Relaxed structures from a DFT study of Cr on Ti's site in BaTiO3 (R3m)

They can include metastable forms and reference structures, such as a clean host or a free molecule. Learned potentials proposed many of the starting structures, and made any amorphous part.

A periodic cell (Ba12CrO36Ti11, charge +2), relaxed in r2SCAN:
60
Lattice="-5.6797 6.5584 -4.6628 2.8399 8.198 4.6628 5.6797 6.5584 -4.6628" pbc="T T T"
O -2.841 9.845 -6.882
O 2.85 9.85 -6.892
O 1.428 17.219 -6.9
O -1.303 12.355 -6.846
O 1.303 12.364 -6.844
O 0 14.555 -6.697
Cr -0.004 12.977 -5.963
Ba 2.824 11.479 -4.65
O 0.002 11.749 -4.716
O -1.378 9.098 -4.563
O 1.375 9.1 -4.567
Ba -2.818 11.48 -4.635
O 1.48 13.958 -4.57
O 4.262 13.955 -4.589
Ba 0.003 16.369 -4.634
O 2.856 16.38 -4.571
O -2.835 6.545 -4.539
O 2.839 6.535 -4.536
O -4.3 9.034 -4.517
O 4.304 9.029 -4.524
O 1.393 18.882 -4.534
Ti 5.679 9.921 -3.601
Ti 2.843 14.734 -3.595
Ti -0.001 9.685 -3.434
Ba -2.846 8.202 -2.312
O 0.004 8.213 -2.284
Ba 2.855 8.188 -2.317
O 4.257 10.646 -2.258
O -1.427 10.696 -2.255
O 1.429 10.68 -2.278
Ba -0.004 13.143 -2.348
Ba 5.689 13.141 -2.316
Ba 2.842 17.971 -2.324
O -1.4 5.764 -2.237
O 1.4 5.766 -2.233
O -2.854 13.085 -2.224
O 2.862 13.071 -2.243
O -1.394 15.603 -2.227
O 1.394 15.606 -2.225
O 4.295 15.604 -2.22
Ti 2.843 11.448 -1.278
Ti -0.003 6.506 -1.216
Ti -2.841 11.472 -1.237
Ti -0.003 16.388 -1.236
Ti 5.683 16.391 -1.235
Ba -0.005 9.836 0.026
Ba 2.842 14.75 -0.02
O 0.001 4.919 0.059
O 1.423 7.392 0.077
O 4.204 7.4 0.089
O 2.825 9.819 0.073
O -1.394 12.334 0.123
O 1.412 12.308 0.063
O 4.272 12.293 0.075
Ti 0.068 13.063 1.038
Ti 5.61 13.056 1.049
Ti 2.838 8.189 1.06
Ba 2.85 11.445 2.326
O 1.389 9.052 2.435
Ba 2.842 8.2 4.617

A periodic cell (Ba12CrO36Ti11, atomic moments summing to 1.8 μB), relaxed in r2SCAN:
60
Lattice="-5.6797 6.5584 -4.6628 2.8399 8.198 4.6628 5.6797 6.5584 -4.6628" pbc="T T T"
Ba -0.002 13.113 -9.287
Ba 0 9.853 -6.978
O 0.003 14.764 -6.95
O -2.831 9.828 -6.903
O 2.834 9.822 -6.901
O 1.455 17.243 -6.888
O -1.347 12.38 -6.831
O 1.356 12.379 -6.834
Cr 0.006 13.105 -5.865
Ba 0.002 6.571 -4.663
Ba 2.845 11.473 -4.66
Ba 0.003 16.377 -4.669
O -2.834 6.534 -4.567
O 2.835 6.536 -4.567
O -4.27 9.036 -4.591
O -1.395 9.031 -4.565
O 1.397 9.029 -4.57
O 4.279 9.031 -4.588
O 0.003 11.447 -4.584
Ba -2.839 11.474 -4.65
O -1.409 13.962 -4.582
O 1.413 13.961 -4.581
O 4.222 13.951 -4.573
O 2.841 16.376 -4.564
O 1.402 18.891 -4.547
Ti 0.006 9.845 -3.584
Ti 5.681 9.78 -3.552
Ti 2.825 14.756 -3.572
Ba -0.004 3.269 -2.306
Ba -2.853 8.191 -2.324
Ba 2.858 8.181 -2.324
Ba -0.002 13.116 -2.338
Ba 5.68 13.109 -2.342
O -1.403 5.747 -2.237
O 1.41 5.746 -2.24
O 0.003 8.16 -2.228
O -1.439 10.682 -2.226
O 1.442 10.667 -2.237
O 4.228 10.677 -2.241
O -2.828 13.103 -2.235
O 2.83 13.091 -2.237
O -1.39 15.592 -2.238
O 1.395 15.594 -2.243
O 4.282 15.589 -2.242
Ti 2.837 11.457 -1.259
Ti 0.002 6.542 -1.236
Ti -2.838 11.474 -1.24
Ti -0.004 16.397 -1.236
Ti 5.682 16.388 -1.242
Ba -0.002 9.823 0.007
O 0.003 4.892 0.096
O 1.462 7.39 0.093
O 2.843 9.819 0.096
O -1.399 12.328 0.124
O 1.392 12.313 0.093
O 4.286 12.314 0.092
Ti 2.854 8.19 1.091
Ti 0.032 13.101 1.08
Ti 5.645 13.097 1.078
O 1.397 9.031 2.419

A periodic cell (Ba12CrO36Ti11, charge -2, atomic moments summing to 1.8 μB), relaxed in r2SCAN:
60
Lattice="-5.6797 6.5584 -4.6628 2.8399 8.198 4.6628 5.6797 6.5584 -4.6628" pbc="T T T"
Ba 0.004 13.127 -9.289
Ba 0 9.846 -6.952
O 1.444 12.287 -6.959
O 0.005 14.779 -6.96
O -2.838 9.821 -6.931
O 2.845 9.824 -6.925
O 1.44 17.228 -6.931
Ti -2.841 8.211 -5.826
Cr 0.001 13.118 -5.785
O -2.834 6.536 -4.596
O 2.838 6.546 -4.592
Ba 0 6.564 -4.625
O -4.254 9.025 -4.609
O -1.422 9.02 -4.606
O 1.406 9.029 -4.593
O 4.275 9.032 -4.599
Ba -2.833 11.476 -4.633
O 0.001 11.464 -4.6
Ba 2.845 11.485 -4.624
O -1.432 13.946 -4.596
O 1.432 13.948 -4.603
O 4.246 13.957 -4.593
Ba -0.004 16.401 -4.63
O 2.834 16.397 -4.596
O 1.402 18.865 -4.599
Ti -2.908 4.949 -3.46
Ti 2.904 4.954 -3.467
Ti 5.647 9.792 -3.451
Ti 0.037 9.85 -3.5
Ti 2.82 14.74 -3.519
Ba 0.006 3.28 -2.298
O -1.399 5.745 -2.267
O 1.406 5.749 -2.268
O 4.239 5.73 -2.299
Ba -2.834 8.193 -2.297
O 0.001 8.195 -2.269
Ba 2.846 8.203 -2.289
O -1.442 10.673 -2.263
O 1.411 10.652 -2.292
O 4.27 10.657 -2.291
O -2.839 13.113 -2.261
Ba 0.005 13.119 -2.294
O 2.837 13.11 -2.276
Ba 5.678 13.115 -2.303
O -1.413 15.58 -2.268
O 1.416 15.582 -2.271
O 4.276 15.592 -2.258
Ti 0.001 6.522 -1.168
Ti -2.836 11.465 -1.179
Ti 5.683 16.381 -1.199
Ti 2.84 11.527 -1.101
O 0.005 4.94 0.044
Ba 0.005 9.835 0.023
O 1.438 12.281 0.039
O 4.243 12.289 0.035
O 1.435 7.389 0.07
O 2.841 9.819 0.063
O -1.403 12.302 0.067
Ti 2.868 8.179 1.139
O 1.399 9.032 2.407

A periodic cell (Ba12CrO36Ti11, charge -1, atomic moments summing to 2.7 μB), relaxed in r2SCAN:
60
Lattice="-5.6797 6.5584 -4.6628 2.8399 8.198 4.6628 5.6797 6.5584 -4.6628" pbc="T T T"
Ba 0.001 13.12 -9.269
Ba 0 9.869 -6.97
O -1.435 12.286 -6.956
O 1.439 12.287 -6.954
O -2.837 9.805 -6.905
O 2.844 9.808 -6.904
O 1.452 17.236 -6.911
Cr -0.002 13.114 -5.809
Ba -2.83 11.478 -4.665
Ba 2.838 11.482 -4.653
O -2.831 6.543 -4.584
O 2.835 6.543 -4.582
Ba 0.002 6.551 -4.642
O -4.273 9.04 -4.589
O -1.396 9.027 -4.568
O 1.4 9.033 -4.566
O 4.276 9.04 -4.585
O 0.004 11.454 -4.578
O -1.438 13.952 -4.584
O 1.437 13.952 -4.587
O 4.235 13.961 -4.565
O 2.839 16.382 -4.57
O 1.403 18.863 -4.595
Ti 0.007 9.836 -3.559
Ti 2.824 14.751 -3.571
Ti 5.673 9.775 -3.523
Ba 0.005 3.284 -2.323
Ba -2.853 8.18 -2.311
Ba 2.863 8.189 -2.311
O 5.682 8.231 -2.288
Ba 0.008 13.114 -2.31
Ba 5.675 13.109 -2.315
O -1.389 5.752 -2.24
O 1.395 5.756 -2.243
O 0.005 8.178 -2.231
O -1.44 10.674 -2.248
O 1.444 10.676 -2.238
O 4.231 10.687 -2.241
O -2.831 13.102 -2.241
O 2.836 13.109 -2.241
O -1.398 15.583 -2.239
O 1.402 15.593 -2.249
O 4.28 15.595 -2.242
Ti 0.001 6.528 -1.217
Ti -2.839 11.476 -1.23
Ti 2.84 11.497 -1.203
Ti -0.004 16.388 -1.229
Ti 5.68 16.382 -1.235
Ba 0.006 9.842 0.006
Ba 5.673 9.842 0.003
O 0.003 4.918 0.085
O 1.447 7.395 0.101
O 2.841 9.814 0.099
O -1.399 12.301 0.075
O 1.402 12.309 0.09
O 4.281 12.312 0.09
Ti 2.853 8.184 1.096
Ti -0.053 13.14 1.139
Ti 5.731 13.141 1.135
O 1.396 9.031 2.425

A periodic cell (Ba12CrO36Ti11, charge +1, atomic moments summing to 0.9 μB), relaxed in r2SCAN:
60
Lattice="-5.6797 6.5584 -4.6628 2.8399 8.198 4.6628 5.6797 6.5584 -4.6628" pbc="T T T"
O -2.839 9.836 -6.891
O 2.851 9.848 -6.898
O -1.339 12.318 -6.915
O 1.347 12.324 -6.918
O 1.429 17.22 -6.911
O 0.003 14.586 -6.735
Cr 0.004 13.01 -5.949
Ba -2.809 11.487 -4.661
Ba 2.819 11.492 -4.661
O 0.004 11.738 -4.722
O 2.84 6.54 -4.55
O -2.831 6.553 -4.557
O -1.377 9.09 -4.571
O 1.384 9.1 -4.568
O 1.495 13.966 -4.567
O 4.266 13.97 -4.578
Ba 0.006 16.375 -4.647
O 2.859 16.393 -4.577
O 1.393 18.866 -4.578
O 4.301 9.043 -4.528
Ti 5.685 9.912 -3.597
Ti 2.844 14.748 -3.592
Ti -0.003 9.697 -3.441
Ba -2.863 8.188 -2.312
O 0.005 8.231 -2.283
Ba 2.874 8.18 -2.317
O -1.425 10.698 -2.277
O 1.429 10.693 -2.272
Ba 0 13.141 -2.343
Ba 5.684 13.144 -2.314
Ba 2.845 18.017 -2.321
O -1.386 5.78 -2.232
O 1.39 5.78 -2.227
O 4.255 10.664 -2.246
O -2.854 13.092 -2.231
O 2.86 13.089 -2.232
O -1.393 15.606 -2.232
O 1.397 15.608 -2.233
O 4.296 15.612 -2.217
Ti 2.844 11.459 -1.258
Ti 0 6.511 -1.208
Ti -2.841 11.473 -1.241
Ti 0.002 16.389 -1.239
Ti 5.679 16.399 -1.231
Ba 0.004 0.011 -0.003
Ba -0.006 9.847 0.025
Ba 2.845 14.749 -0.005
O 1.381 2.486 0.131
O 0.002 4.928 0.069
O 1.419 7.407 0.084
O 4.187 7.412 0.094
O 2.824 9.836 0.08
O -1.389 12.32 0.078
O 1.4 12.326 0.081
O 4.287 12.31 0.093
Ti 2.839 8.191 1.073
Ti 0.013 13.09 1.059
Ti 5.671 13.084 1.07
Ba 2.849 11.466 2.329
O 1.388 9.06 2.438

A periodic cell (Ba12CrO36Ti11, atomic moments summing to 1.8 μB), relaxed in r2SCAN:
60
Lattice="-5.6797 6.5584 -4.6628 2.8399 8.198 4.6628 5.6797 6.5584 -4.6628" pbc="T T T"
Ba 0.004 13.119 -9.288
Ba -0.006 9.85 -6.986
O -2.85 9.79 -6.889
O 2.838 9.827 -6.898
O -1.426 12.287 -6.947
O 1.433 17.213 -6.907
O 1.316 12.321 -6.842
O -0.029 14.657 -6.833
Cr 0.018 13.124 -5.873
Ba 0.011 6.561 -4.658
Ba -2.827 11.482 -4.671
Ba 2.826 11.482 -4.658
Ba 0.004 16.391 -4.654
O 2.834 6.541 -4.579
O -1.4 9.03 -4.566
O 1.389 9.049 -4.572
O 4.279 9.03 -4.564
O -0.023 11.478 -4.579
O -1.434 13.917 -4.581
O 1.444 13.947 -4.58
O 4.235 13.952 -4.567
O 2.837 16.369 -4.564
O 1.398 18.859 -4.589
O -2.853 6.523 -4.537
O -4.296 9.02 -4.548
Ti -0.004 9.849 -3.572
Ti 5.68 9.873 -3.586
Ti 2.831 14.75 -3.583
Ba -2.853 8.194 -2.318
Ba 2.855 8.189 -2.322
Ba -0.001 13.112 -2.331
Ba 5.685 13.128 -2.311
O -1.411 5.749 -2.234
O 1.38 5.759 -2.24
O -0.004 8.179 -2.239
O -1.445 10.669 -2.243
O 1.453 10.677 -2.235
O 4.25 10.659 -2.243
O -2.843 13.085 -2.231
O 2.847 13.086 -2.235
O -1.398 15.571 -2.238
O 1.39 15.577 -2.229
O 4.285 15.597 -2.242
Ti 0.001 6.572 -1.25
Ti -2.844 11.475 -1.237
Ti 2.87 11.48 -1.243
Ti 0.004 16.388 -1.239
Ti 5.686 16.395 -1.243
Ba 0.002 9.831 0.002
O -0.003 4.891 0.093
O 1.439 7.383 0.091
O 2.849 9.794 0.097
O -1.395 12.303 0.094
O 1.397 12.309 0.09
O 4.286 12.308 0.093
Ti 2.853 8.185 1.089
Ti 0.029 13.091 1.078
Ti 5.729 13.146 1.116
Ba 2.858 11.471 2.332
O 1.402 9.037 2.418

A periodic cell (Ba12CrO36Ti11, charge +2), relaxed in HSE06:
60
Lattice="-5.6797 6.5584 -4.6628 2.8399 8.198 4.6628 5.6797 6.5584 -4.6628" pbc="T T T"
O -2.851 9.84 -6.866
O 2.852 9.839 -6.878
O 1.435 17.222 -6.885
O -1.286 12.343 -6.833
O 1.285 12.35 -6.835
O -0.005 14.518 -6.613
Cr -0.002 12.94 -5.997
Ba 2.824 11.478 -4.663
O 0.001 11.809 -4.702
Ba -2.825 11.477 -4.64
O 4.272 13.965 -4.579
Ba 0.007 16.354 -4.641
O 2.869 16.372 -4.559
O -2.83 6.53 -4.518
O 2.832 6.512 -4.517
O -4.313 9.043 -4.488
O 4.316 9.041 -4.5
O -1.366 9.116 -4.533
O 1.363 9.114 -4.541
O 1.534 13.973 -4.529
O 1.378 18.871 -4.518
Ti 5.677 9.944 -3.641
Ti 2.875 14.739 -3.632
Ti 0 9.651 -3.441
Ba -0.008 13.158 -2.369
Ba -2.86 8.2 -2.329
O 0.003 8.207 -2.286
Ba 2.864 8.186 -2.34
O 1.439 10.688 -2.276
Ba 5.692 13.145 -2.337
Ba 2.838 17.935 -2.343
O -1.385 5.772 -2.222
O 1.388 5.771 -2.219
O 4.253 10.645 -2.249
O -1.438 10.703 -2.246
O -2.866 13.066 -2.202
O 2.875 13.055 -2.232
O -1.385 15.623 -2.201
O 1.379 15.62 -2.195
O 4.319 15.617 -2.192
Ti -0.001 6.496 -1.257
Ti 2.845 11.449 -1.322
Ti -2.843 11.467 -1.276
Ti -0.007 16.401 -1.27
Ti 5.692 16.409 -1.263
Ba -0.007 9.837 0.005
Ba 2.842 14.741 -0.047
O -0.001 4.921 0.054
O 1.417 7.406 0.088
O 4.151 7.413 0.132
O 2.813 9.815 0.079
O -1.375 12.332 0.136
O 1.409 12.311 0.062
O 4.278 12.289 0.077
Ti 2.812 8.202 1.021
Ti 5.611 13.047 1.005
Ti 0.075 13.063 0.992
Ba 2.844 11.44 2.307
O 1.375 9.064 2.458
Ba 2.84 8.198 4.593

A periodic cell (Ba12CrO36Ti11, charge +1, net moment 1 μB), relaxed in HSE06:
60
Lattice="-5.6797 6.5584 -4.6628 2.8399 8.198 4.6628 5.6797 6.5584 -4.6628" pbc="T T T"
O -2.847 9.825 -6.873
O 2.852 9.835 -6.879
O -1.328 12.299 -6.899
O 1.334 12.307 -6.904
O 1.437 17.223 -6.896
O 0.001 14.537 -6.666
Cr 0.003 12.963 -5.977
Ba -2.802 11.493 -4.676
Ba 2.807 11.499 -4.685
O 0.004 11.748 -4.708
Ba 0.005 16.359 -4.665
O 4.271 13.982 -4.567
O 2.868 16.386 -4.565
O -2.832 6.541 -4.539
O 2.839 6.524 -4.531
O -1.364 9.103 -4.539
O 1.372 9.111 -4.538
O 4.313 9.056 -4.502
O 1.54 13.981 -4.528
Ti 5.684 9.939 -3.638
Ti 2.871 14.763 -3.624
Ti -0.002 9.671 -3.46
Ba -0.003 13.147 -2.379
Ba -2.88 8.181 -2.327
O 0.004 8.23 -2.279
Ba 2.887 8.173 -2.33
O -1.438 10.706 -2.263
O 1.445 10.704 -2.261
Ba 5.687 13.15 -2.332
Ba 2.843 18.002 -2.338
O -1.375 5.794 -2.215
O 1.379 5.791 -2.211
O 4.251 10.664 -2.236
O -2.866 13.077 -2.21
O 2.873 13.07 -2.217
O -1.385 15.62 -2.206
O 1.383 15.621 -2.207
O 4.314 15.625 -2.192
Ti 0 6.515 -1.251
Ti -2.842 11.472 -1.29
Ti 2.847 11.46 -1.303
Ti -0.003 16.397 -1.277
Ti 5.69 16.414 -1.265
Ba -0.002 9.854 0.004
Ba 2.845 14.737 -0.032
O 0 4.93 0.066
O 1.418 7.421 0.098
O 4.145 7.424 0.134
O 2.817 9.832 0.091
O -1.374 12.321 0.09
O 1.391 12.333 0.091
O 4.297 12.31 0.105
O 7.058 12.299 0.1
O 1.368 2.496 0.158
Ti 2.815 8.208 1.037
Ti 0.013 13.091 1.01
Ti 5.673 13.077 1.023
Ba 2.844 11.466 2.301
O 1.38 9.07 2.465
Ba 2.84 8.201 4.65

A periodic cell (Ba12CrO36Ti11, net moment 2 μB), relaxed in HSE06:
60
Lattice="-5.6797 6.5584 -4.6628 2.8399 8.198 4.6628 5.6797 6.5584 -4.6628" pbc="T T T"
Ba 0 13.114 -9.297
Ba 0 9.855 -6.996
O -2.833 9.816 -6.883
O 2.835 9.809 -6.88
O 0.004 14.764 -6.931
O 1.469 17.254 -6.873
O -1.335 12.389 -6.811
O 1.343 12.392 -6.813
Cr 0.002 13.105 -5.898
Ba -2.837 11.474 -4.666
Ba 2.842 11.475 -4.675
O 4.293 9.037 -4.569
O 0.003 11.433 -4.562
O -1.424 13.979 -4.555
O 1.428 13.977 -4.555
O 4.212 13.956 -4.55
O -2.831 6.52 -4.545
O 2.833 6.521 -4.545
O -1.384 9.036 -4.545
O 1.384 9.036 -4.549
O 2.84 16.363 -4.544
O 1.388 18.893 -4.526
Ti 0.002 9.837 -3.62
Ti 5.678 9.78 -3.599
Ti 2.828 14.758 -3.614
Ba -0.001 13.119 -2.356
Ba 5.684 13.106 -2.36
Ba -2.861 8.196 -2.341
Ba 2.865 8.185 -2.344
O -1.393 5.745 -2.219
O 1.395 5.746 -2.221
O 0.001 8.14 -2.207
O -1.447 10.688 -2.208
O 1.449 10.671 -2.222
O 4.216 10.683 -2.227
O -2.826 13.092 -2.215
O 2.829 13.077 -2.222
O -1.379 15.603 -2.215
O 1.388 15.604 -2.22
O 4.294 15.596 -2.22
Ti -0.001 6.533 -1.279
Ti -2.834 11.48 -1.28
Ti 2.835 11.459 -1.3
Ti -0.001 16.399 -1.28
Ti 5.681 16.388 -1.284
Ba -0.003 9.82 -0.017
Ba 5.684 9.819 -0.038
Ba 2.84 14.769 -0.02
O 1.396 2.485 0.093
O 0.003 4.877 0.117
O 1.473 7.395 0.115
O 2.843 9.803 0.114
O -1.382 12.329 0.144
O 1.387 12.314 0.107
O 4.292 12.315 0.104
Ti 0.038 13.098 1.039
Ti 5.641 13.094 1.035
Ti 2.852 8.194 1.05
Ba 2.839 11.462 2.336
O 1.383 9.04 2.442

A periodic cell (Ba12CrO36Ti11, charge -1, net moment 3 μB), relaxed in HSE06:
60
Lattice="-5.6797 6.5584 -4.6628 2.8399 8.198 4.6628 5.6797 6.5584 -4.6628" pbc="T T T"
Ba 0.004 13.122 -9.282
Ba 0.005 9.872 -6.992
O -2.834 9.784 -6.883
O 2.84 9.787 -6.879
O -1.436 12.283 -6.948
O 1.439 12.288 -6.945
O 1.467 17.248 -6.886
Cr -0.004 13.113 -5.83
Ba 2.842 11.473 -4.671
O -2.83 6.526 -4.563
O 2.835 6.529 -4.562
O 4.286 9.046 -4.566
O 0.004 11.44 -4.565
O -1.443 13.957 -4.572
O 1.447 13.959 -4.575
O -1.38 9.034 -4.545
O 1.386 9.037 -4.538
O 4.22 13.969 -4.539
O 2.841 16.367 -4.549
Ti 0.004 9.831 -3.602
Ti 5.673 9.766 -3.572
Ti 2.825 14.758 -3.615
Ba -2.861 8.182 -2.339
Ba 2.865 8.189 -2.33
O 5.681 8.232 -2.283
Ba 0.01 13.111 -2.321
Ba 5.677 13.104 -2.335
O -1.378 5.763 -2.212
O 1.38 5.764 -2.215
O 0.002 8.166 -2.205
O -1.446 10.683 -2.225
O 1.451 10.687 -2.209
O 4.214 10.7 -2.21
O -2.822 13.09 -2.223
O 2.83 13.096 -2.217
O -1.381 15.585 -2.224
O 1.391 15.596 -2.229
O 4.289 15.596 -2.224
Ti 0 6.529 -1.257
Ti -2.836 11.48 -1.283
Ti -0.002 16.382 -1.28
Ti 5.679 16.379 -1.283
Ti 2.834 11.504 -1.247
Ba 2.841 4.916 -0.024
Ba 0.01 9.85 -0.012
Ba 5.674 9.852 -0.028
Ba 2.843 14.743 0.004
O 1.392 2.49 0.09
O -0.001 4.901 0.114
O 1.46 7.402 0.126
O 2.844 9.796 0.124
O -1.387 12.309 0.096
O 1.388 12.321 0.122
O 4.294 12.322 0.117
O 7.073 12.315 0.089
Ti 2.851 8.184 1.054
Ti -0.063 13.144 1.098
Ti 5.74 13.147 1.089
Ba 2.843 11.487 2.317
O 1.387 9.034 2.444

A periodic cell (Ba12CrO36Ti11, charge +2), relaxed in DD-RSH-CAM:
60
Lattice="-5.6797 6.5584 -4.6628 2.8399 8.198 4.6628 5.6797 6.5584 -4.6628" pbc="T T T"
O -2.85 9.844 -6.865
O 2.853 9.834 -6.876
O -1.276 12.322 -6.874
O 1.283 12.33 -6.878
O 1.433 17.213 -6.89
O -0.004 14.478 -6.573
Cr 0.003 12.904 -6.065
Ba 2.818 11.483 -4.658
O 0.004 11.895 -4.748
Ba -2.819 11.488 -4.632
O 4.287 13.967 -4.58
Ba 0.008 16.337 -4.641
O 2.884 16.382 -4.562
O -2.831 6.522 -4.518
O 2.838 6.493 -4.51
O 4.32 9.047 -4.498
O -1.356 9.126 -4.527
O 1.361 9.112 -4.537
O 1.587 13.992 -4.501
O 1.368 18.856 -4.523
Ti 5.675 9.963 -3.647
Ti 2.906 14.743 -3.627
Ti 0.005 9.621 -3.409
Ba -0.011 13.173 -2.38
Ba 2.841 17.916 -2.353
Ba -2.862 8.2 -2.327
O 0.004 8.197 -2.281
Ba 2.865 8.178 -2.333
O 4.253 10.637 -2.255
O 1.434 10.69 -2.282
Ba 5.692 13.146 -2.326
O -1.384 5.774 -2.218
O 1.382 5.769 -2.211
O -1.435 10.699 -2.25
O 2.887 13.045 -2.222
O -2.878 13.051 -2.186
O -1.379 15.643 -2.19
O 1.37 15.636 -2.181
O 4.323 15.621 -2.181
Ti 2.844 11.445 -1.316
Ti -2.844 11.455 -1.276
Ti -0.006 16.414 -1.265
Ti 5.69 16.423 -1.262
Ti 0 6.485 -1.238
Ba -0.006 9.842 0.01
Ba 2.848 14.735 -0.045
O -0.004 4.929 0.053
O 1.396 7.409 0.089
O 2.797 9.828 0.074
O -1.361 12.334 0.126
O 1.409 12.316 0.056
O 4.276 12.277 0.079
O 1.356 2.495 0.182
O 4.094 7.438 0.168
Ti 2.777 8.218 1.023
Ti 5.609 13.033 0.998
Ti 0.078 13.064 0.98
Ba 2.841 11.446 2.302
O 1.37 9.07 2.47
Ba 2.841 8.195 4.563

A periodic cell (Ba12CrO36Ti11, charge +1, net moment 1 μB), relaxed in DD-RSH-CAM:
60
Lattice="-5.6797 6.5584 -4.6628 2.8399 8.198 4.6628 5.6797 6.5584 -4.6628" pbc="T T T"
O -2.847 9.824 -6.87
O 2.852 9.827 -6.878
O -1.323 12.288 -6.919
O 1.332 12.297 -6.923
O 1.434 17.221 -6.901
O 0 14.501 -6.644
Cr 0.004 12.932 -6.016
Ba -2.795 11.5 -4.673
Ba 2.8 11.499 -4.682
O 0.005 11.787 -4.737
Ba 0.007 16.349 -4.663
O 4.277 13.986 -4.565
O 2.875 16.387 -4.565
O -2.838 6.536 -4.54
O 2.846 6.51 -4.529
O -1.355 9.105 -4.531
O 1.367 9.104 -4.533
O 4.318 9.063 -4.504
O 1.568 13.991 -4.509
Ti 5.681 9.961 -3.648
Ti 2.887 14.766 -3.625
Ti 0.001 9.652 -3.441
Ba -0.001 13.15 -2.391
Ba -2.883 8.182 -2.33
O 0.004 8.225 -2.275
Ba 2.887 8.168 -2.328
O -1.441 10.705 -2.259
O 1.448 10.703 -2.259
Ba 5.687 13.154 -2.326
Ba 2.843 17.989 -2.341
O -1.37 5.801 -2.209
O 1.372 5.795 -2.204
O 4.252 10.66 -2.239
O -2.874 13.066 -2.2
O 2.882 13.06 -2.209
O -1.381 15.632 -2.201
O 1.379 15.629 -2.197
O 4.317 15.625 -2.186
Ti -2.844 11.47 -1.29
Ti 2.849 11.458 -1.303
Ti -0.004 16.402 -1.278
Ti 5.69 16.421 -1.269
Ti 0.001 6.514 -1.24
Ba 0.001 9.857 0.005
Ba 2.846 14.727 -0.032
O -0.001 4.939 0.064
O 1.409 7.429 0.103
O 2.812 9.835 0.088
O -1.366 12.326 0.087
O 1.386 12.336 0.092
O 4.301 12.306 0.108
O 7.052 12.297 0.1
O 1.357 2.509 0.161
O 4.118 7.437 0.156
Ti 2.798 8.218 1.037
Ti 0.013 13.096 1.002
Ti 5.674 13.069 1.018
Ba 2.842 11.471 2.293
O 1.376 9.074 2.468
Ba 2.841 8.205 4.623

A periodic cell (Ba12CrO36Ti11, net moment 2 μB), relaxed in DD-RSH-CAM:
60
Lattice="-5.6797 6.5584 -4.6628 2.8399 8.198 4.6628 5.6797 6.5584 -4.6628" pbc="T T T"
Ba 0.001 13.113 -9.298
Ba 0.001 9.858 -6.997
O -2.836 9.811 -6.882
O 2.837 9.803 -6.878
O 0.004 14.768 -6.928
O 1.475 17.256 -6.872
O -1.328 12.396 -6.804
O 1.336 12.399 -6.807
Cr 0.003 13.114 -5.903
Ba -2.835 11.475 -4.667
Ba 2.839 11.476 -4.677
O 4.298 9.037 -4.567
O 0.003 11.431 -4.555
O -2.83 6.512 -4.542
O 2.832 6.514 -4.541
O -1.379 9.04 -4.544
O 1.379 9.039 -4.548
O -1.429 13.983 -4.548
O 1.432 13.982 -4.549
O 4.206 13.959 -4.548
O 2.84 16.357 -4.542
Ti 0.003 9.838 -3.623
Ti 5.678 9.781 -3.604
Ti 2.828 14.761 -3.615
Ba -0.001 13.119 -2.36
Ba 5.684 13.105 -2.364
Ba -2.861 8.197 -2.344
Ba 2.865 8.185 -2.345
O -1.387 5.744 -2.219
O 1.389 5.744 -2.221
O 0 8.13 -2.205
O -1.451 10.689 -2.206
O 1.453 10.672 -2.221
O 4.21 10.684 -2.227
O -2.826 13.087 -2.212
O 2.829 13.071 -2.221
O -1.374 15.607 -2.213
O 1.383 15.608 -2.216
O 4.3 15.6 -2.217
Ti -0.001 6.531 -1.283
Ti -2.833 11.48 -1.284
Ti 2.834 11.458 -1.305
Ti -0.001 16.401 -1.283
Ti 5.681 16.39 -1.286
Ba -0.002 9.818 -0.02
Ba 5.684 9.82 -0.042
Ba 2.84 14.771 -0.025
O 1.39 2.485 0.095
O 0.002 4.87 0.117
O 1.479 7.396 0.118
O 2.842 9.795 0.115
O -1.374 12.331 0.144
O 1.385 12.313 0.107
O 4.294 12.315 0.103
O 7.061 12.335 0.137
Ti 2.851 8.195 1.05
Ti 0.044 13.096 1.034
Ti 5.636 13.092 1.029
Ba 2.839 11.458 2.332
O 1.378 9.042 2.446

A periodic cell (Ba12CrO36Ti11, charge -1, net moment 3 μB), relaxed in DD-RSH-CAM:
60
Lattice="-5.6797 6.5584 -4.6628 2.8399 8.198 4.6628 5.6797 6.5584 -4.6628" pbc="T T T"
Ba 0 13.116 -9.281
Ba -0.003 9.872 -7.001
O 1.449 12.282 -6.952
O -2.837 9.777 -6.883
O 2.838 9.781 -6.877
O -1.444 12.283 -6.949
O 1.479 17.253 -6.88
Cr 0.003 13.117 -5.837
Ba 2.847 11.473 -4.678
O -2.832 6.524 -4.568
O 2.835 6.529 -4.563
O 4.295 9.047 -4.561
O 0.004 11.436 -4.567
O 1.455 13.961 -4.57
O -1.375 9.038 -4.54
O 1.379 9.044 -4.536
O 4.21 13.969 -4.534
O 2.838 16.359 -4.546
Ti 0.001 9.835 -3.605
Ti 5.68 9.767 -3.578
Ti 2.829 14.761 -3.613
Ba -2.86 8.18 -2.34
Ba 2.862 8.192 -2.336
O 5.68 8.241 -2.291
Ba 0.005 13.108 -2.331
Ba 5.671 13.1 -2.342
O -1.371 5.768 -2.207
O 1.374 5.77 -2.209
O 0.001 8.164 -2.202
O -1.454 10.685 -2.22
O 1.456 10.692 -2.207
O 4.207 10.701 -2.207
O -2.825 13.083 -2.221
O 2.826 13.089 -2.214
O -1.377 15.585 -2.217
O 1.385 15.594 -2.223
O 4.294 15.6 -2.213
Ti 0.001 6.535 -1.259
Ti -2.833 11.484 -1.28
Ti 2.837 11.503 -1.251
Ti -0.001 16.386 -1.287
Ti 5.685 16.383 -1.284
Ba 2.837 4.908 -0.029
Ba 0.008 9.844 -0.012
Ba 5.671 9.85 -0.031
Ba 2.841 14.742 0.007
O 1.389 2.485 0.093
O 0 4.898 0.114
O 1.472 7.401 0.129
O 4.23 7.396 0.088
O 2.843 9.786 0.128
O -1.379 12.313 0.098
O 1.385 12.319 0.121
O 4.298 12.325 0.123
O 7.066 12.319 0.09
Ti 2.855 8.185 1.054
Ti -0.061 13.151 1.092
Ti 5.745 13.155 1.085
Ba 2.84 11.488 2.315
O 1.385 9.032 2.45
